Crystal record: Ba2HFBr2 (P-4m2)

The starting structure is a calculated one from the Open Quantum Materials Database.

How was it computed?
Our DFT code relaxed the cell in HSE06, with our DFT code's soft PAW datasets, plane waves to 420 eV, Gaussian smearing of 0.02 eV. That geometry also served for MVS (VASP). A copy was also relaxed with r2SCAN (our DFT code) and the machine-learned potential PET-MAD-S 1.6.

Computing times, on virtual CPUs of a shared AMD EPYC server
Method | k-points | One run
HSE06 (our DFT code) | 5×5×3 | 59 s on 1 CPU
r2SCAN (our DFT code) | 5×5×3 | 18 s on 1 CPU
MVS (VASP) | 5×5×3 | not given
MS2 (VASP) | 5×5×3 | not given
r2SCANh (our DFT code) | 4×4×2 | 73 s on 1 CPU
HSE06+BSE (VASP) | 7×7×5 | not given
PET-MAD-S 1.6 | n/a | under 1 s on 1 CPU
One run is the wall time to compute the 6-atom cell from scratch, at fixed geometry with those k-points, plus any analysis of its bands, orbitals and charges, which differs between methods. Semilocal runs correct the energies, forces and stresses of r2SCANh (our DFT code) for a coarse k-mesh, and a single run's time leaves them out. The time of a method with +BSE in its name includes its semilocal bands and screening, but not the run whose gap it borrows.

The formation energy's elemental references include the Br2 molecule. MVS is the meta-GGA “made very simple”, a forerunner of SCAN.

Where are the atoms?
{"space_group": "P-4m2 (No. 115)", "abc_angstrom": [4.535, 4.535, 7.453], "angles": [90, 90, 90], "sites": [["H", "1a", 0, 0, 0], ["F", "1b", 0.5, 0.5, 0], ["Br", "2g", 0.5, 0, 0.3462], ["Ba", "2g", 0, 0.5, 0.1908]]}

What is known of its stability?
At 0 K, PBEsol in our DFT code finds no imaginary vibration at the zone centre.

What does the calculation predict?
Band gap (eV): HSE06 gives 4.90, r2SCAN gives 4.32, MVS gives 4.61
Formation energy (eV/atom): HSE06 gives −2.470, r2SCAN gives −2.618, PET-MAD-S 1.6 gives −2.640
Volume per atom (Å³): HSE06 gives 25.55, r2SCAN gives 25.43, PET-MAD-S 1.6 gives 25.41
Bulk modulus (GPa): PET-MAD-S 1.6 gives 36
Harmonic-mean electron mass (m_e): HSE06 gives 0.521, r2SCAN gives 0.549, MVS gives 0.566
Harmonic-mean hole mass (m_e): HSE06 gives 1.63, r2SCAN gives 1.94, MVS gives 1.99
Shear modulus (GPa): PET-MAD-S 1.6 gives 19

In HSE06 the gap is direct. Excitons were added by the Bethe-Salpeter equation (HSE06+BSE, in VASP), on r2SCAN bands moved rigidly to the gap of HSE06. In tests, such excitons' binding energies lay 10 to 90% above those of published calculations. The ions are held still. In a polar crystal their screening weakens the real binding, at times severalfold if it is well under 1 eV. The equation's k-mesh and limited bands can put its refractive index 5% off, or 10% near the absorption edge. HSE06's gap is often 1 to 3 eV too narrow in a wide-gap crystal, and about 1 eV in a thin film, which puts the excitons too low by as much, and an index up to 15% too high. In HSE06+BSE, the lowest direct exciton's binding energy is 0.56 eV, the lowest bright exciton's energy is 4.34 eV and the mean refractive index at 589 nm is 1.99. The binding energy counts from the smallest direct gap, and that exciton is bright. The cohesive energies that follow leave out zero-point motion and spin-orbit coupling. Auxiliary-field quantum Monte Carlo (AFQMC, in our DFT code with VASP) gives a cohesive energy of 4.21 ± 0.08 eV/atom at the HSE06 geometry, while PBEsol gives 4.16, r2SCAN gives 4.21, Hartree-Fock gives 3.18 and the RPA on Hartree-Fock's orbitals gives 4.02.